LiCaFeF6 (P-31c)

The starting structure is Materials Project mp-1211093.

VASP relaxed the atoms and the lattice in PBE+U, with PBE PAW potentials (Li_sv, F, Ca_pv, Fe_pv), a 520 eV cutoff, Gaussian smearing of 0.05 eV, U = 5.3 eV on Fe d and 5×5×2 k-points along the computed cell's own vectors. r2SCAN was run once at that geometry, with no U, from the same starting spins. The spins are collinear and spin–orbit coupling is left out, so no moment has an orbital part. An atom's moment is the part within a sphere round it, so the atoms' moments needn't add up to the cell's. In a test, such moments on V to Ni lay typically 0.2 to 0.4 μB from measured ordered moments. In a test, a search of spin orders like the one below ended with antiparallel spins for three in four known antiferromagnets, and with parallel ones for seven in eight ferromagnets.

Computing times, on virtual CPUs of a shared Intel Xeon server
Method | k-points | Work | Runs | Total CPU time
PBE+U (VASP) | 5×5×2 | 1 cell of 18 atoms, relaxed | 3 | 28 min
r2SCAN (VASP) | 5×5×2 | 1 cell of 18 atoms, fixed geometry | 1 | 35 min
A total includes any relaxation, mostly from another method's geometry, and further runs for band edges, spin states, other properties or references, whose cells and meshes can differ.

The PBE+U formation energy is against the pure elements, each relaxed by the same method but with no U on Fe. It includes the fitted corrections of Wang et al. (2021) that the Materials Project uses: −0.462 eV for each F and −2.256 eV for each Fe. In a test on known compounds, such values lay typically 0.05 eV per atom from measured enthalpies, and over 0.18 in one case of ten. It doesn't show whether the crystal is stable against other compounds.

Net spin moment of the 18-atom cell: PBE+U gives 10.00 μB, r2SCAN gives 10.00 μB
Formation energy: PBE+U gives −3.342 eV/atom
Volume: PBE+U gives 12.85 Å³ per atom

In PBE+U the state given has parallel spins, and a gap at the computed k-points. Its spins started with sizes of 5 μB on Fe. The crystal was first relaxed from a start with parallel spins, and one other pattern of signs was then tried at that geometry. The first state is the one given. The other had antiparallel spins that cancel, and lay within 1 meV per atom of Fe of it, above or below. So small a difference leaves the true order open. The relaxation kept the symmetry of the atoms and their starting spins. Any distortions of under 0.02 Å were then averaged out.

The crystal is trigonal, P-31c (No. 163), with a = 5.192 Å, c = 9.906 Å. These and the sites are of the conventional cell, and the computed one has 18 atoms.

Element | Site | Position | Spin moment in PBE+U (μB) | Spin moment in r2SCAN (μB)
Li | 2d | 2/3, 1/3, 1/4 | 0.00 | 0.00
F | 12i | 0.0137, 0.3612, 0.3605 | 0.08 | 0.10
Ca | 2b | 0, 0, 0 | 0.02 | 0.02
Fe | 2c | 1/3, 2/3, 1/4 | 4.43 | 4.30

The measured lattice constant a is 5.1299 Å (de Biasi et al., 2017), while PBE+U gives 5.192 Å. The measured lattice constant c is 9.7765 Å (de Biasi et al., 2017), while PBE+U gives 9.906 Å.